Relaxed structures: Bi2Se3

In a sheet of Bi2Se3, every Bi atom was replaced by As, Y, In or Sb. Each began in the structure of Bi2Se3, and the atoms and the in-plane lattice relaxed within its symmetry.

A sheet of As2Se3, unstable to distortion according to a learned potential, relaxed in PBE (Quantum ESPRESSO):
5
Lattice="3.8076 0 0 -1.9038 3.2975 0 0 0 18.9807" pbc="T T F"
Se 1.904 1.099 6.256
As 0 2.198 7.72
Se 0 0 9.49
As 1.904 1.099 11.26
Se 0 2.198 12.725

A sheet of Y2Se3, relaxed in PBE (Quantum ESPRESSO):
5
Lattice="4.1514 0 0 -2.0757 3.5952 0 0 0 19.742" pbc="T T F"
Se 2.076 1.198 6.63
Y 0 2.397 7.993
Se 0 0 9.871
Y 2.076 1.198 11.749
Se 0 2.397 13.112

A sheet of In2Se3, unstable to distortion according to a learned potential, relaxed in PBE (Quantum ESPRESSO):
5
Lattice="4.007 0 0 -2.0035 3.4702 0 0 0 19.5041" pbc="T T F"
Se 2.004 1.157 6.524
In 0 2.313 7.868
Se 0 0 9.752
In 2.004 1.157 11.636
Se 0 2.313 12.98

A sheet of Sb2Se3, relaxed in PBE (Quantum ESPRESSO):
5
Lattice="4.0658 0 0 -2.0329 3.5211 0 0 0 19.409" pbc="T T F"
Se 2.033 1.174 6.251
Sb 0 2.347 7.806
Se 0 0 9.704
Sb 2.033 1.174 11.603
Se 0 2.347 13.158

A sheet of Y2Se3, held on the lattice of Bi2Se3, relaxed in PBE (Quantum ESPRESSO):
5
Lattice="4.1854 0 0 -2.0927 3.6247 0 0 0 19.9908" pbc="T T F"
Se 2.093 1.208 6.786
Y 0 2.416 8.127
Se 0 0 9.995
Y 2.093 1.208 11.864
Se 0 2.416 13.205
